Relaxed structures: Ti2Al

The outermost plane of Al on both faces of a (010) film of Ti2Al was replaced by Ga, Cd or In. The film has 24 atoms in its cell. They relaxed, at the in-plane lattice that an earlier step gave it.

A (010) film of Ti2Al, about 9 Å thick, relaxed in PBEsol:
24
Lattice="8.3947 0 0 0 5.115 0 0 0 19.7834" pbc="T T F"
Al 5.547 1.645 6.47
Ti 8.338 1.671 6.547
Ti 4.254 4.229 6.547
Al 7.045 4.203 6.47
Ti 2.672 1.874 6.585
Ti 1.525 4.431 6.585
Ti 6.878 0.644 8.738
Ti 4.099 0.876 8.696
Ti 5.714 3.201 8.738
Ti 0.098 3.433 8.696
Al 1.33 0.938 8.795
Al 2.867 3.495 8.795
Al 5.528 1.62 10.988
Ti 2.68 1.914 11.045
Al 7.064 4.177 10.988
Ti 1.517 4.471 11.045
Ti 8.297 1.682 11.087
Ti 4.295 4.239 11.087
Ti 6.869 0.684 13.198
Ti 4.141 0.886 13.236
Ti 5.723 3.241 13.198
Ti 0.056 3.444 13.236
Al 1.349 0.912 13.314
Al 2.848 3.47 13.314

A (010) film of Ti2Al, about 9 Å thick, relaxed in r2SCAN:
24
Lattice="8.3947 0 0 0 5.115 0 0 0 19.7834" pbc="T T F"
Al 5.549 1.65 6.452
Ti 8.331 1.681 6.492
Ti 2.675 1.88 6.533
Ti 4.261 4.239 6.492
Al 7.044 4.208 6.452
Ti 1.522 4.438 6.533
Ti 6.876 0.633 8.74
Ti 4.103 0.879 8.701
Ti 5.716 3.19 8.74
Ti 0.094 3.437 8.701
Al 1.336 0.943 8.766
Al 2.861 3.5 8.766
Al 5.533 1.615 11.017
Ti 2.679 1.924 11.044
Al 7.059 4.172 11.017
Ti 1.519 4.482 11.044
Ti 8.301 1.678 11.082
Ti 4.292 4.236 11.082
Ti 6.873 0.677 13.251
Al 1.351 0.907 13.332
Ti 4.133 0.876 13.292
Ti 5.719 3.235 13.251
Ti 0.064 3.434 13.292
Al 2.846 3.465 13.332

A (010) film of Ti2Al, about 9 Å thick, with Ga for the outermost Al, spin-polarized, relaxed in PBEsol:
24
Lattice="8.3947 0 0 0 5.115 0 0 0 19.8451" pbc="T T F"
Ga 5.469 1.643 6.561
Ti 8.246 1.695 6.602
Ti 2.667 1.885 6.605
Ga 7.123 4.201 6.561
Ti 4.346 4.253 6.602
Ti 1.53 4.443 6.605
Ti 6.825 0.618 8.779
Ti 4.075 0.9 8.769
Al 1.316 0.954 8.805
Ti 5.767 3.175 8.779
Ti 0.122 3.457 8.769
Al 2.881 3.512 8.805
Al 5.514 1.603 11.04
Al 7.079 4.161 11.04
Ti 8.273 1.658 11.076
Ti 2.628 1.94 11.066
Ti 4.319 4.215 11.076
Ti 1.57 4.497 11.066
Ti 6.864 0.672 13.24
Ti 4.049 0.862 13.243
Ti 5.728 3.229 13.24
Ti 0.149 3.42 13.243
Ga 1.271 0.914 13.284
Ga 2.926 3.472 13.284

A (010) film of Ti2Al, about 9 Å thick, with Cd for the outermost Al, spin-polarized, relaxed in PBEsol:
24
Lattice="8.3947 0 0 0 5.115 0 0 0 19.8451" pbc="T T F"
Cd 5.527 1.663 6.233
Cd 7.066 4.221 6.233
Ti 8.358 1.664 6.593
Ti 2.626 1.919 6.618
Ti 4.234 4.221 6.593
Ti 1.571 4.477 6.618
Ti 4.093 0.858 8.728
Ti 0.104 3.416 8.728
Ti 6.895 0.649 8.776
Al 1.329 0.934 8.842
Ti 5.697 3.206 8.776
Al 2.869 3.492 8.842
Al 5.526 1.623 11.003
Al 7.066 4.181 11.003
Ti 8.29 1.699 11.117
Ti 2.698 1.909 11.069
Ti 4.302 4.257 11.117
Ti 1.499 4.466 11.069
Ti 6.824 0.638 13.227
Ti 5.768 3.196 13.227
Ti 4.161 0.894 13.252
Ti 0.036 3.451 13.252
Cd 1.329 0.894 13.613
Cd 2.868 3.452 13.613

A (010) film of Ti2Al, about 9 Å thick, with Cd for the outermost Al, spin-polarized, relaxed in r2SCAN (doubtful):
24
Lattice="8.3947 0 0 0 5.115 0 0 0 19.8451" pbc="T T F"
Cd 5.526 1.681 6.183
Cd 7.066 4.239 6.183
Ti 8.343 1.687 6.539
Ti 4.249 4.244 6.539
Ti 2.626 1.937 6.588
Ti 1.572 4.494 6.588
Ti 4.075 0.874 8.748
Ti 0.123 3.431 8.748
Ti 6.87 0.614 8.764
Al 1.33 0.947 8.821
Ti 5.722 3.171 8.764
Al 2.868 3.504 8.821
Al 5.527 1.611 11.024
Al 7.065 4.168 11.024
Ti 8.272 1.684 11.097
Ti 2.672 1.944 11.082
Ti 4.32 4.241 11.097
Ti 1.525 4.501 11.082
Ti 6.823 0.62 13.257
Ti 4.145 0.871 13.307
Ti 5.769 3.178 13.257
Ti 0.052 3.428 13.307
Cd 1.329 0.876 13.662
Cd 2.869 3.434 13.662

A (010) film of Ti2Al, about 9 Å thick, with In for the outermost Al, spin-polarized, relaxed in PBEsol:
24
Lattice="8.3947 0 0 0 5.115 0 0 0 19.8451" pbc="T T F"
In 5.49 1.659 6.198
In 7.102 4.216 6.198
Ti 8.38 1.677 6.589
Ti 2.635 1.918 6.631
Ti 4.212 4.235 6.589
Ti 1.563 4.475 6.631
Ti 4.09 0.889 8.745
Ti 0.108 3.446 8.745
Ti 6.857 0.629 8.751
Al 1.327 0.946 8.85
Ti 5.735 3.186 8.751
Al 2.87 3.504 8.85
Al 5.525 1.611 10.995
Al 7.068 4.169 10.995
Ti 8.287 1.669 11.1
Ti 2.66 1.929 11.094
Ti 4.305 4.226 11.1
Ti 1.538 4.486 11.094
Ti 6.832 0.64 13.214
Ti 5.76 3.197 13.214
Ti 4.183 0.88 13.256
Ti 0.015 3.438 13.256
In 1.293 0.899 13.647
In 2.904 3.456 13.647
